Relaxed structures: VPtSe4

The amount of P in a sheet of VPtSe4 was varied, by putting it in place of one Se atom (site 3 of 4) in cells of 48, 24 and 12 atoms. In each cell the atoms and the in-plane lattice relaxed.

P substituting for Se (site 3 of 4) in a sheet of VPtSe4, 3.12% P, spin-polarized, relaxed in r2SCAN:
48
Lattice="11.8954 7.1617 0 -11.8954 7.1617 0 0 0 16.3234" pbc="T T F"
Se -10.047 7.162 6.415
Se 1.929 3.514 6.545
Se -4.03 3.58 6.515
Se -3.919 7.162 6.477
Se 1.93 7.162 6.515
Se 7.858 7.162 6.527
Se -4.03 10.744 6.515
Se 1.929 10.809 6.545
Se -1.14 1.803 6.903
Se -7.038 5.396 6.887
Se -1.108 5.372 6.895
Se 4.817 5.362 6.907
Se -7.038 8.928 6.887
Se -1.108 8.951 6.895
Se 4.817 8.962 6.907
Se -1.14 12.521 6.903
V 2.577 1.593 8.123
V 2.524 5.33 8.125
V -3.398 5.378 8.124
V 8.464 5.364 8.146
V -3.398 8.946 8.124
V 2.524 8.993 8.125
V 8.464 8.959 8.146
V 2.577 12.73 8.123
Pt 0.001 0 8.186
Pt -5.952 3.593 8.206
Pt -0.001 3.589 8.204
Pt -5.872 7.162 8.183
Pt 0.019 7.162 8.199
Pt 5.934 7.162 8.209
Pt -5.952 10.731 8.206
Pt -0.001 10.734 8.204
P -7.996 7.162 9.248
Se 3.768 3.495 9.465
Se -2.159 3.583 9.484
Se -2.141 7.162 9.477
Se 3.766 7.162 9.478
Se 9.737 7.162 9.471
Se -2.159 10.74 9.484
Se 3.768 10.828 9.465
Se 0.896 1.771 9.788
Se -5.064 5.372 9.817
Se 0.866 5.364 9.813
Se 6.776 5.363 9.819
Se -5.064 8.951 9.817
Se 0.866 8.96 9.813
Se 6.776 8.96 9.819
Se 0.896 12.552 9.788

P substituting for Se (site 3 of 4) in a sheet of VPtSe4, 3.12% P, spin-polarized, relaxed in PBEsol:
48
Lattice="11.7073 6.9806 0 -11.7073 6.9806 0 0 0 16.3234" pbc="T T F"
Se -9.905 6.981 6.375
Se 1.93 3.438 6.511
Se -3.934 3.505 6.492
Se -3.816 6.981 6.452
Se 1.932 6.981 6.484
Se 7.777 6.981 6.507
Se -3.934 10.456 6.492
Se 1.93 10.523 6.511
Se -1.167 1.769 6.897
Se -1.127 5.221 6.894
Se 4.705 5.221 6.911
Se -6.988 5.272 6.905
Se -6.988 8.689 6.905
Se -1.127 8.74 6.894
Se 4.705 8.74 6.911
Se -1.167 12.192 6.897
V 2.476 1.567 8.108
V -3.368 5.249 8.133
V 2.458 5.205 8.121
V 8.295 5.206 8.143
V -3.368 8.712 8.133
V 2.458 8.757 8.121
V 8.295 8.755 8.143
V 2.476 12.394 8.108
Pt -5.831 3.508 8.211
Pt 0.046 3.491 8.207
Pt -11.687 6.981 8.184
Pt -5.735 6.981 8.177
Pt 0.061 6.981 8.194
Pt 5.883 6.981 8.207
Pt -5.831 10.453 8.211
Pt 0.046 10.471 8.207
P -7.886 6.981 9.223
Se 3.676 3.414 9.448
Se 9.552 6.981 9.45
Se 3.676 10.547 9.448
Se -2.123 3.496 9.472
Se -2.097 6.981 9.462
Se 3.704 6.981 9.456
Se -2.123 10.465 9.472
Se 0.905 1.72 9.841
Se 0.905 12.241 9.841
Se -4.955 5.234 9.863
Se 0.887 5.226 9.854
Se 6.696 5.219 9.859
Se -4.955 8.727 9.863
Se 0.887 8.735 9.854
Se 6.696 8.742 9.859

P substituting for Se (site 3 of 4) in a sheet of VPtSe4, 6.25% P, spin-polarized, relaxed in r2SCAN:
24
Lattice="5.9755 -7.1124 0 5.9755 7.1124 0 0 0 16.3234" pbc="T T F"
Se 1.85 0 6.431
Se 7.991 0 6.5
Se 7.895 -3.62 6.56
Se 7.895 3.62 6.56
Se 4.825 -5.307 6.908
Se 4.864 -1.747 6.888
Se 4.864 1.747 6.888
Se 4.825 5.307 6.908
V 8.516 -1.813 8.13
V 2.583 -1.587 8.143
V 2.583 1.587 8.143
V 8.516 1.813 8.13
Pt 5.952 -3.527 8.217
Pt 6.042 0 8.197
Pt 11.943 0 8.191
Pt 5.952 3.527 8.217
P 3.915 0 9.246
Se 3.785 -3.47 9.486
Se 9.787 0 9.483
Se 3.785 3.47 9.486
Se 6.842 -5.333 9.787
Se 6.867 -1.778 9.835
Se 6.867 1.778 9.835
Se 6.842 5.333 9.787

P substituting for Se (site 3 of 4) in a sheet of VPtSe4, 6.25% P, spin-polarized, relaxed in PBEsol:
24
Lattice="5.8656 -6.9124 0 5.8656 6.9124 0 0 0 16.3234" pbc="T T F"
Se 1.824 0 6.393
Se 7.873 0 6.442
Se 7.812 -3.487 6.529
Se 7.812 3.487 6.529
Se 4.695 -5.163 6.903
Se 4.712 -1.699 6.897
Se 4.712 1.699 6.897
Se 4.695 5.163 6.903
V 8.326 -1.714 8.131
V 2.48 -1.564 8.134
V 2.48 1.564 8.134
V 8.326 1.714 8.131
Pt 5.889 -3.434 8.217
Pt 0.031 0 8.203
Pt 5.967 0 8.19
Pt 5.889 3.434 8.217
P 3.819 0 9.244
Se 3.693 -3.407 9.462
Se 9.601 0 9.487
Se 3.693 3.407 9.462
Se 6.755 -5.184 9.85
Se 6.767 -1.727 9.877
Se 6.767 1.727 9.877
Se 6.755 5.184 9.85

P substituting for Se (site 3 of 4) in a sheet of VPtSe4, 12.5% P, spin-polarized, relaxed in r2SCAN:
12
Lattice="5.9799 3.5105 0 -5.9799 3.5105 0 0 0 16.3234" pbc="T T F"
Se -4.154 3.511 6.436
Se 2.015 3.511 6.557
Se -1.153 1.782 6.915
Se -1.153 5.239 6.915
V 2.56 1.605 8.131
V 2.56 5.416 8.131
Pt 0.026 3.511 8.221
Pt 5.956 3.511 8.218
P -2.097 3.511 9.3
Se 3.778 3.511 9.483
Se 0.909 1.731 9.835
Se 0.909 5.29 9.835

P substituting for Se (site 3 of 4) in a sheet of VPtSe4, 12.5% P, spin-polarized, relaxed in PBEsol:
12
Lattice="5.8683 3.4456 0 -5.8683 3.4456 0 0 0 16.3234" pbc="T T F"
Se -4.089 3.446 6.4
Se 2.043 3.446 6.529
Se -1.168 1.763 6.937
Se -1.168 5.128 6.937
V 2.466 1.571 8.128
V 2.466 5.32 8.128
Pt 0.109 3.446 8.211
Pt 5.864 3.446 8.228
P -2.048 3.446 9.255
Se 3.659 3.446 9.461
Se 0.917 1.687 9.882
Se 0.917 5.204 9.882

P substituting for Se (site 3 of 4) in a sheet of VPtSe4, 12.5% P, spin-polarized, relaxed in HSE06:
12
Lattice="5.9298 3.4886 0 -5.9298 3.4886 0 0 0 16.3234" pbc="T T F"
Se -4.114 3.489 6.431
Se 2.001 3.489 6.543
Se -1.144 1.779 6.927
Se -1.144 5.198 6.927
V 2.526 1.608 8.114
V 2.526 5.369 8.114
Pt 0.033 3.489 8.226
Pt 5.904 3.489 8.213
P -2.075 3.489 9.347
Se 3.746 3.489 9.473
Se 0.907 1.71 9.831
Se 0.907 5.267 9.831
